Relaxed structures: PbGeSe2Te

A second layer was laid on a sheet of PbGeSe2Te, in different stackings. The atoms and the in-plane lattice relaxed, and the threefold axis kept the layers from sliding.

A sheet of PbGeSe2Te, relaxed in rVV10:
5
Lattice="3.9625 0 0 -1.9812 3.4316 0 0 0 20.3844" pbc="T T F"
Se 0 2.288 6.364
Ge 1.981 1.144 7.792
Te 0 0 9.67
Pb 0 2.288 12.516
Se 1.981 1.144 14.165

A sheet of PbGeSe2Te, two layers, parallel, Se over Pb, relaxed in rVV10:
10
Lattice="3.9848 0 0 -1.9924 3.4509 0 0 0 31.3754" pbc="T T F"
Se 0 0 6.685
Ge 0 2.301 8.07
Te 1.992 1.15 10.196
Pb 0 0 12.722
Se 0 2.301 14.43
Se 0 0 16.897
Ge 0 2.301 18.372
Te 1.992 1.15 20.233
Pb 0 0 23.009
Se 0 2.301 24.649

A sheet of PbGeSe2Te, two layers, parallel, Se over Te, relaxed in rVV10:
10
Lattice="4.0024 0 0 -2.0012 3.4662 0 0 0 31.3754" pbc="T T F"
Se 0 0 6.817
Ge 0 2.311 8.204
Te 2.001 1.155 10.293
Pb 0 0 12.811
Se 0 2.311 14.531
Se 2.001 1.155 16.834
Ge 0 0 18.294
Te 0 2.311 20.096
Pb 2.001 1.155 22.876
Se 0 0 24.507

A sheet of PbGeSe2Te, two layers, turned 180°, Se over Se, relaxed in rVV10:
10
Lattice="4.2346 0 0 -2.1173 3.6673 0 0 0 32.0754" pbc="T T F"
Se 0 0 7.708
Ge 0 2.445 8.905
Te 2.117 1.222 10.992
Pb 0 0 12.956
Se 0 2.445 14.807
Se 0 2.445 17.162
Ge 0 0 18.678
Te 2.117 1.222 20.27
Pb 0 2.445 22.889
Se 0 0 24.395

A sheet of PbGeSe2Te, two layers, turned 180°, Se over Te, relaxed in rVV10:
10
Lattice="4.0054 0 0 -2.0027 3.4687 0 0 0 31.3754" pbc="T T F"
Se 0 0 6.755
Ge 0 2.312 8.169
Te 2.003 1.156 10.024
Pb 0 0 12.739
Se 0 2.312 14.39
Se 2.003 1.156 16.982
Ge 0 2.312 18.434
Te 0 0 20.224
Pb 2.003 1.156 22.957
Se 0 2.312 24.588
